Relaxed structures: La2ScIr4Ga3

In La2ScIr4Ga3, one Ir atom in 12 (site 3 of 3) was replaced by Ru, Pd or Ag. All runs used one cell of 30 atoms, in which the atoms and the lattice relaxed.

Ru substituting for Ir (site 3 of 3) in La2ScIr4Ga3 (C222), 1 in 12, relaxed in r2SCAN:
30
Lattice="-4.238 4.2455 -0.0004 -8.4835 -4.253 -0.0005 0.0008 -0.0003 10.8259" pbc="T T T"
Ga -10.578 -2.141 0.005
Ga -6.388 -2.119 0.008
Ir -10.602 -0.009 1.592
Ir -6.36 0.042 1.565
Ir -2.122 -0.048 1.566
La -8.482 -2.132 2.901
La -4.254 -2.132 2.907
La -4.228 2.123 2.906
Ga -10.601 -0.008 4.135
Ga -6.36 -0.005 4.114
Ga -2.122 -0.005 4.115
Ir -6.372 -2.124 5.407
Ir -8.477 -0.011 5.41
Ir -4.241 -0.005 5.404
Ir -0.004 0.001 5.41
Ir -6.36 2.118 5.406
Ir -2.11 2.115 5.407
Ga -8.483 -2.132 6.722
Ga -4.249 -2.126 6.689
Ga -4.233 2.117 6.689
La -10.602 -0.009 7.904
La -6.371 0.011 7.905
La -2.112 -0.02 7.905
Ir -4.288 -2.122 9.24
Ir -4.196 2.113 9.239
Ru -8.479 -2.131 9.296
Sc -8.474 -4.249 10.809
Sc -8.491 -0.013 10.809
Sc -4.24 -0.004 10.818
Ga -6.36 2.118 10.776

Ru substituting for Ir (site 3 of 3) in La2ScIr4Ga3 (C222), 1 in 12, relaxed in PBEsol:
30
Lattice="-4.1865 4.1943 0 -8.3822 -4.2036 0.0001 -0.0001 0 10.8215" pbc="T T T"
Ga -10.449 -2.124 0.018
Ga -6.314 -2.089 0.015
Ir -2.092 -0.065 1.568
Ir -10.475 -0.008 1.599
Ir -6.288 0.054 1.567
La -8.382 -2.107 2.881
La -4.207 -2.108 2.893
La -4.174 2.098 2.893
Ga -10.475 -0.01 4.113
Ga -6.285 -0.004 4.087
Ga -2.096 -0.007 4.087
Ir -10.463 -2.116 5.405
Ir -6.3 -2.098 5.404
Ir -8.375 -0.014 5.411
Ir -4.191 -0.005 5.401
Ir -0.006 0.004 5.411
Ir -6.284 2.092 5.405
Ga -4.2 -2.101 6.709
Ga -4.181 2.091 6.709
Ga -8.382 -2.107 6.752
La -10.475 -0.009 7.916
La -6.295 0.01 7.919
La -2.086 -0.021 7.919
Ir -4.248 -2.094 9.229
Ir -4.131 2.084 9.229
Ru -8.384 -2.107 9.286
Sc -12.555 -0.01 10.803
Sc -8.395 -0.009 10.802
Sc -4.19 -0.005 10.817
Ga -6.283 2.092 10.753

Pd substituting for Ir (site 3 of 3) in La2ScIr4Ga3 (C222), 1 in 12, relaxed in r2SCAN:
30
Lattice="-4.2564 4.2567 0 -8.5115 -4.2554 0 0 0 10.8323" pbc="T T T"
Ga -6.319 -2.14 0.019
Sc -8.495 0.03 0.019
Sc -4.256 0 0.015
Ga -2.193 2.141 0.019
Sc -4.274 4.228 0.019
Ga -6.384 2.129 0.052
Ir -10.64 0.001 1.543
Ir -6.392 -0.069 1.58
Ir -2.12 0.07 1.58
La -8.512 -2.127 2.924
La -8.487 2.135 2.941
La -4.281 2.123 2.941
Ga -10.64 0.001 4.097
Ga -6.384 -0.003 4.132
Ga -2.128 0.003 4.132
Ir -6.375 -2.136 5.411
Ir -12.762 -0.001 5.405
Ir -8.518 0.003 5.405
Ir -4.256 0 5.424
Ir -6.384 2.129 5.419
Ir -2.137 2.137 5.411
Ga -8.512 -2.127 6.668
Ga -8.512 2.119 6.713
Ga -4.257 2.139 6.713
La -10.64 0.001 7.876
La -6.351 0.01 7.891
La -2.161 -0.009 7.891
Pd -8.512 -2.127 9.222
Ir -8.458 2.115 9.264
Ir -4.31 2.143 9.264

Pd substituting for Ir (site 3 of 3) in La2ScIr4Ga3 (C222), 1 in 12, relaxed in PBEsol:
30
Lattice="-4.2109 4.2122 0 -8.4233 -4.2137 0 0 0 10.7963" pbc="T T T"
Ga -6.273 -2.111 0.024
Sc -8.412 0.032 0.021
Sc -4.211 -0.001 0.003
Ga -6.317 2.106 0.026
Ga -2.149 2.11 0.024
Sc -4.221 4.179 0.021
Ir -10.528 -0.001 1.553
Ir -6.324 -0.036 1.574
Ir -2.099 0.035 1.574
La -8.423 -2.107 2.904
La -4.197 -2.099 2.918
La -4.226 2.098 2.918
Ga -10.528 -0.001 4.073
Ga -6.32 -0.003 4.095
Ga -2.102 0.002 4.095
Ir -8.418 -4.209 5.393
Ir -10.528 -2.102 5.396
Ir -6.318 -2.113 5.396
Ir -8.428 -0.006 5.393
Ir -4.211 -0.001 5.399
Ir -6.317 2.106 5.398
Ga -8.423 -2.107 6.693
Ga -8.426 2.095 6.702
Ga -4.208 2.116 6.702
La -10.528 -0.001 7.864
La -6.284 0.019 7.871
La -2.139 -0.02 7.871
Pd -8.423 -2.107 9.211
Ir -8.401 2.093 9.222
Ir -4.233 2.118 9.222

Pd substituting for Ir (site 3 of 3) in La2ScIr4Ga3 (C222), 1 in 12, relaxed in HSE06:
30
Lattice="-4.2629 4.2683 0 -8.5198 -4.2622 0 0 0 10.7873" pbc="T T T"
Sc -8.483 0.025 0.016
Sc -4.261 0.002 0.031
Sc -4.301 4.247 0.016
Ga -6.392 2.136 0.128
Ir -10.652 0.005 1.504
Ir -6.399 -0.137 1.585
Ir -2.123 0.141 1.585
La -8.521 -2.129 2.919
La -8.478 2.143 2.946
La -4.307 2.129 2.946
Ga -10.652 0.005 4.06
Ga -6.388 -0.003 4.131
Ga -2.134 0.007 4.131
Ir -6.367 -2.149 5.386
Ir -12.771 -0.004 5.376
Ir -8.534 0.014 5.376
Ir -4.261 0.002 5.416
Ir -6.392 2.136 5.399
Ir -2.155 2.153 5.386
Ga -8.521 -2.129 6.597
Ga -8.512 2.122 6.697
Ga -4.273 2.151 6.697
La -10.652 0.005 7.829
La -6.352 -0.014 7.836
La -2.17 0.018 7.836
Pd -8.521 -2.129 9.154
Ir -8.382 2.119 9.247
Ir -4.403 2.154 9.247
Ga -6.282 -2.164 10.772
Ga -2.239 2.168 10.772

Ag substituting for Ir (site 3 of 3) in La2ScIr4Ga3 (C222), 1 in 12, relaxed in r2SCAN:
30
Lattice="-4.2557 4.2647 0 -8.5125 -4.2658 0 0 0 10.8908" pbc="T T T"
Sc -8.546 0.129 0.067
Sc -4.222 4.135 0.067
Ga -6.34 -2.069 0.182
Ga -2.172 2.068 0.182
Ir -2.107 -0.155 1.561
Ir -10.64 -0.001 1.619
Ir -6.405 0.154 1.561
La -8.512 -2.133 2.923
La -4.283 -2.112 2.985
La -4.23 2.112 2.985
Ga -6.393 0.018 4.123
Ga -2.119 -0.019 4.123
Ga -10.64 -0.001 4.159
Ir -6.385 -2.114 5.426
Ir -8.503 0.003 5.431
Ir -4.256 0 5.427
Ir -0.009 -0.004 5.431
Ir -2.127 2.113 5.426
Ir -6.384 2.132 5.452
Ga -8.512 -2.133 6.679
Ga -4.268 -2.138 6.731
Ga -4.244 2.137 6.731
La -2.179 -0.068 7.923
La -10.64 -0.001 7.864
La -6.333 0.067 7.923
Ag -8.512 -2.133 9.276
Ir -4.404 -2.128 9.286
Ir -4.109 2.127 9.286
Ga -6.384 2.132 10.761
Sc -4.256 0 10.879

Ag substituting for Ir (site 3 of 3) in La2ScIr4Ga3 (C222), 1 in 12, relaxed in PBEsol:
30
Lattice="-4.2032 4.2093 0 -8.4029 -4.2058 0 0 0 10.8792" pbc="T T T"
Sc -8.469 0.157 0.073
Sc -4.138 4.055 0.073
Ga -6.308 -1.991 0.233
Ga -2.096 1.994 0.233
Ir -2.071 -0.305 1.543
Ir -6.333 0.308 1.543
Ir -10.505 0.003 1.661
La -8.403 -2.102 2.897
La -4.261 -2.083 2.973
La -4.143 2.086 2.973
Ga -6.314 0.041 4.068
Ga -2.09 -0.038 4.068
Ga -10.505 0.003 4.175
Ir -6.316 -2.057 5.421
Ir -8.379 -0.002 5.436
Ir -4.202 0.001 5.408
Ir -0.025 0.004 5.436
Ir -2.088 2.059 5.421
Ir -6.304 2.106 5.456
Ga -8.403 -2.102 6.738
Ga -4.217 -2.107 6.744
Ga -4.187 2.109 6.744
La -2.153 -0.065 7.919
La -10.505 0.003 7.854
La -6.251 0.067 7.919
Ag -8.403 -2.102 9.304
Ir -4.443 -2.083 9.265
Ir -3.961 2.085 9.265
Ga -6.304 2.106 10.596
Sc -4.202 0.001 10.872

Ag substituting for Ir (site 3 of 3) in La2ScIr4Ga3 (C222), 1 in 12, relaxed in HSE06:
30
Lattice="-4.25 4.2678 0 -8.5079 -4.2757 0 0 0 10.8627" pbc="T T T"
Sc -8.559 0.177 0.085
Sc -4.196 4.086 0.085
Ga -6.356 -2.014 0.278
Ga -2.15 2.009 0.278
Ir -2.102 -0.325 1.539
Ir -6.403 0.319 1.539
Ir -10.632 -0.007 1.627
La -8.507 -2.141 2.903
La -4.321 -2.107 3.002
La -4.184 2.102 3.002
Ga -6.397 0.034 4.099
Ga -2.108 -0.039 4.099
Ga -10.632 -0.007 4.164
Ir -6.389 -2.107 5.406
Ir -8.494 -0.006 5.417
Ir -4.253 -0.003 5.406
Ir -0.011 0.001 5.417
Ir -6.378 2.131 5.447
Ir -2.117 2.101 5.406
Ga -8.507 -2.141 6.663
Ga -4.271 -2.147 6.704
Ga -4.234 2.141 6.704
La -10.632 -0.007 7.835
La -2.18 -0.076 7.87
La -6.325 0.071 7.87
Ag -8.507 -2.141 9.28
Ir -4.502 -2.116 9.256
Ir -4.003 2.111 9.256
Ga -6.378 2.131 10.591
Sc -4.253 -0.003 10.852
